Relaxed structures: PdLi

Biaxial strain was applied to PdLi in the (001) plane. Positive strain is tensile. The atoms and the rest of the lattice relaxed, so that the only stress is the imposed one.

PdLi (Pm-3m), relaxed in r2SCAN (GPAW):
{"group": "Pm-3m", "cell": {"a": 2.969}, "sites": [["Li", "1a", 0, 0, 0], ["Pd", "1b", 0.5, 0.5, 0.5]]}

PdLi (Pm-3m), -1% biaxial strain in the (001) plane, relaxed in PBEsol (GPAW):
{"group": "P4/mmm", "cell": {"a": 2.924, "c": 3.0}, "sites": [["Li", "1a", 0, 0, 0], ["Pd", "1d", 0.5, 0.5, 0.5]]}

PdLi (Pm-3m), -1% biaxial strain in the (001) plane, relaxed in r2SCAN (GPAW):
{"group": "P4/mmm", "cell": {"a": 2.939, "c": 3.01}, "sites": [["Li", "1a", 0, 0, 0], ["Pd", "1d", 0.5, 0.5, 0.5]]}

PdLi (Pm-3m), +1% biaxial strain in the (001) plane, relaxed in PBEsol (GPAW):
{"group": "P4/mmm", "cell": {"a": 2.983, "c": 2.916}, "sites": [["Li", "1a", 0, 0, 0], ["Pd", "1d", 0.5, 0.5, 0.5]]}

PdLi (Pm-3m), +1% biaxial strain in the (001) plane, relaxed in r2SCAN (GPAW):
{"group": "P4/mmm", "cell": {"a": 2.999, "c": 2.933}, "sites": [["Li", "1a", 0, 0, 0], ["Pd", "1d", 0.5, 0.5, 0.5]]}

PdLi (Pm-3m), +2% biaxial strain in the (001) plane, relaxed in PBEsol (GPAW):
{"group": "P4/mmm", "cell": {"a": 3.013, "c": 2.883}, "sites": [["Li", "1a", 0, 0, 0], ["Pd", "1d", 0.5, 0.5, 0.5]]}

PdLi (Pm-3m), +2% biaxial strain in the (001) plane, relaxed in LDA (Quantum ESPRESSO):
{"group": "P4/mmm", "cell": {"a": 2.953, "c": 2.829}, "sites": [["Li", "1a", 0, 0, 0], ["Pd", "1d", 0.5, 0.5, 0.5]]}

PdLi (Pm-3m), +2% biaxial strain in the (001) plane, relaxed in r2SCAN (GPAW):
{"group": "P4/mmm", "cell": {"a": 3.028, "c": 2.902}, "sites": [["Li", "1a", 0, 0, 0], ["Pd", "1d", 0.5, 0.5, 0.5]]}

PdLi (Pm-3m), +2% biaxial strain in the (001) plane, other dimensions held, relaxed in PBEsol (GPAW):
{"group": "P4/mmm", "cell": {"a": 3.013, "c": 2.954}, "sites": [["Li", "1a", 0, 0, 0], ["Pd", "1d", 0.5, 0.5, 0.5]]}

PdLi (Pm-3m), +2% biaxial strain in the (001) plane, other dimensions held, relaxed in r2SCAN (GPAW):
{"group": "P4/mmm", "cell": {"a": 3.028, "c": 2.969}, "sites": [["Li", "1a", 0, 0, 0], ["Pd", "1d", 0.5, 0.5, 0.5]]}
